Sc6IrRuPt4 (C2/m)

This crystal was derived from Sc3RuPt2 (P-3m1) by replacing 50% of the Ru by Ir in an ordered pattern.

r2SCAN: meta-GGA DFT, gave the structure
HSE06: hybrid DFT, relaxed for itself
PBEsol: plane-wave DFT, relaxed for itself
PET-OMAD-S: machine-learned potential, relaxed for itself

Computing times, on virtual CPUs of a shared AMD EPYC server
Method | k-points | One run
r2SCAN | 11×11×11 | 3 min on 4 CPUs
PBEsol | 11×11×11 | 3.8 min on 4 CPUs
r2SCAN+SOC | 11×11×11 | 1.8 min on 16 CPUs
HSE06 | 10×10×10 | 2.4 min on 16 CPUs
HISS | 10×10×10 | 3 min on 16 CPUs
PET-OMAD-S | n/a | under 1 s on 1 CPU
One run is the wall time to compute the 12-atom cell from scratch, at fixed geometry with those k-points, plus any analysis of its bands, orbitals and charges, which differs between methods.

HSE06 tends to make a metal's bands too wide and its moments too large, so a GGA is often nearer to measurement. The density of states is a broadened average over interpolated bands, and can be 20% or more from the value at the Fermi level itself. The k-mesh alone changes the proportions of a cell here by 6.2%, so axial ratios and single lattice constants are uncertain by about that much.

Monoclinic, C2/m (No. 12), with a = 13.743 Å, b = 4.577 Å, c = 8.015 Å, β = 124.8°
Sc 4i (0.2498, 0, 0.249), 4i (0.5816, 0, 0.248), 4i (0.0812, 0, 0.747)
Ir 2a (0, 0, 0)
Ru 2d (0, 1/2, 1/2)
Pt 4i (0.3369, 0, 0.008), 4i (0.1656, 0, 0.502)

Property | Method and value
Formation energy (eV/atom) | r2SCAN gives −1.179, HSE06 gives −1.253, PBEsol gives −1.067, PET-OMAD-S gives −1.074
Volume per atom (Å³) | r2SCAN gives 17.25, HSE06 gives 17.19, PBEsol gives 16.86, PET-OMAD-S gives 16.81
Bulk modulus (GPa) | PET-OMAD-S gives 144
Density of states within 0.4 eV of E_F (states/eV per atom) | r2SCAN gives 0.52, HSE06 gives 0.40, PBEsol gives 0.57

It has no band gap in r2SCAN. It has none in HSE06 or HISS either.

At 0 K, r2SCAN finds no imaginary vibration at the zone centre, though PBEsol finds almost no stiffness against one strain.